Relaxed structures: MoSSe

In MoSSe, every Mo atom was replaced by Hf, W or Re. Each began in the structure of MoSSe, and the atoms and the lattice relaxed within its symmetry.

HfSSe (R3m), held on the lattice of MoSSe, relaxed in PBE+D3(BJ) (GPAW):
{"group": "R3m", "cell": {"a": 3.215, "c": 18.367}, "sites": [["Hf", "3a", 0, 0, 0.9947], ["S", "3a", 0, 0, 0.2405], ["Se", "3a", 0, 0, 0.4308]]}
